BaNiO2 (P3121)

This crystal was modelled from BaZnO2 (P3121) by replacing Zn by Ni.

How was it computed?
VASP relaxed the cell in HSE06, with PBE PAW potentials (O, Ni, Ba_sv_GW), a 520 eV cutoff, Gaussian smearing of 0.02 eV, 25% exact exchange screened at 0.2 1/Å, and energies, forces and stresses corrected to twice the k-points along each axis by r2SCAN's change. That geometry also served for TM (VASP). A copy was also relaxed with r2SCAN (VASP) and the machine-learned potential SevenNet-0.

Computing times, on virtual CPUs of a shared Intel Xeon server
Method | k-points | One run
HSE06 (VASP) | 2×2×2 | not given
r2SCAN (VASP) | 5×5×4 | not given
TM (VASP) | 5×5×4 | not given
SevenNet-0 | n/a | under 1 s on 1 CPU
PBEsol+DMFT (w2dynamics) | 6×6×6 | 13 min on 8 CPUs
One run is the wall time to compute the 12-atom cell from scratch, at fixed geometry with those k-points, plus any analysis of its bands, orbitals and charges, which differs between methods. Semilocal runs correct the energies, forces and stresses of HSE06 (VASP) for a coarse k-mesh, and a single run's time leaves them out. DMFT's k-points and times are for primitive cells, which can have fewer atoms, and one run covers its bands and all the iterations of its loop.

TM is Tao and Mo's meta-GGA, which comes from an expansion of the density matrix. TM typically makes a semiconductor's gap 1.0 eV too narrow. The HSE06 k-mesh is coarse, which can put its gap about 0.1 eV off. The spins were started parallel, and another order may lie lower.

Where are the atoms?
The crystal is trigonal (P3121). Its primitive cell in extended XYZ format, in Å:
12
Lattice="5.8195 0 0 -2.9097 5.0398 0 0 0 6.7823" pbc="T T T"
O -1.286 3.508 6.532
O 0.515 2.172 2.011
O 0.771 4.4 4.271
O 3.681 0.64 0.25
O 1.623 1.532 4.772
O 3.425 2.868 2.511
Ni 2.4 0 5.652
Ni -1.2 2.078 1.13
Ni 1.71 2.961 3.391
Ba 2.031 0 2.261
Ba -1.016 1.759 4.522
Ba 1.894 3.281 0

What does the calculation predict?
Band gap (eV): HSE06 gives 2.56, r2SCAN gives 0.90, TM gives 0.34
Formation energy (eV/atom): HSE06 gives −2.039, r2SCAN gives −1.980
Spin moment per atom (μB): HSE06 gives 0.50, r2SCAN gives 0.50, TM gives 0.50
Volume per atom (Å³): HSE06 gives 16.58, r2SCAN gives 16.41, SevenNet-0 gives 17.26
Bulk modulus (GPa): SevenNet-0 gives 80

Dynamical mean-field theory (PBEsol+DMFT in w2dynamics; U = 8.9 eV and J = 0.93 eV on Ni d; a static U of 8 eV on O p) describes the paramagnet at 600 K. Such results depend on U and J, and a gap is typically 0.6 eV off. The paramagnet is an insulator, whose gap is set by a wide band with few states. It has a gap of about 3.2 eV and unscreened d moments of up to 1.9 μB.

What is known of its stability?
At 0 K, SevenNet-0 finds no imaginary vibration at the zone centre.